Relaxed structures: CuZn

Films of CuZn with (110) faces were cut to different thicknesses. Each has the bulk's composition, and bare surfaces. The in-plane lattice was held at the bulk's, and all atoms relaxed.

The (110) surface of CuZn (Pm-3m), 8.2 Å film, relaxed in PBEsol (Quantum ESPRESSO):
8
Lattice="2.9027 0 0 0 4.1051 0 0 0 19.1774" pbc="T T F"
Zn 1.451 0 6.32
Cu 0 2.053 6.634
Cu 0 0 8.404
Zn 1.451 2.053 8.682
Zn 1.451 0 10.495
Cu 0 2.053 10.774
Cu 0 0 12.544
Zn 1.451 2.053 12.858
